Relaxed structures: Al2GaP2As

Films of Al2GaP2As with (010) faces were cut to different thicknesses. Each has the bulk's composition, and bare surfaces. Indices refer to the conventional cell of the ordered crystal (Imm2). On the tetragonal axes of the simpler crystal in which P and As aren't told apart, (010) is of the type {100}. The in-plane lattice was held at the bulk's, and all atoms relaxed.

The (010) surface of Al2GaP2As (Imm2), 3.9 Å film, relaxed in r2SCAN (VASP):
12
Lattice="16.5823 0 0 0 3.9154 0 0 0 14.9567" pbc="T T F"
As 12.941 0 5.957
P 6.869 0 6.071
Al 7.909 1.958 6.766
P 1.591 0 7.045
Al 13.702 1.958 7.135
Ga 10.881 0 7.16
Al 5.411 0 7.821
Ga 2.59 1.958 7.797
P 9.882 1.958 7.912
Al 16.2 0 8.191
P 15.16 1.958 8.886
As 4.65 1.958 9

The (010) surface of Al2GaP2As (Imm2), 3.9 Å film, relaxed in PBEsol (VASP):
12
Lattice="16.5692 0 0 0 3.9133 0 0 0 14.9567" pbc="T T F"
P 6.894 0 6.03
As 12.926 0 5.985
Al 7.904 1.957 6.805
P 1.59 0 6.971
Ga 10.86 0 7.197
Al 13.676 1.957 7.197
Al 5.392 0 7.76
Ga 2.575 1.957 7.76
P 9.874 1.957 7.985
Al 16.189 0 8.152
P 15.178 1.957 8.926
As 4.641 1.957 8.972
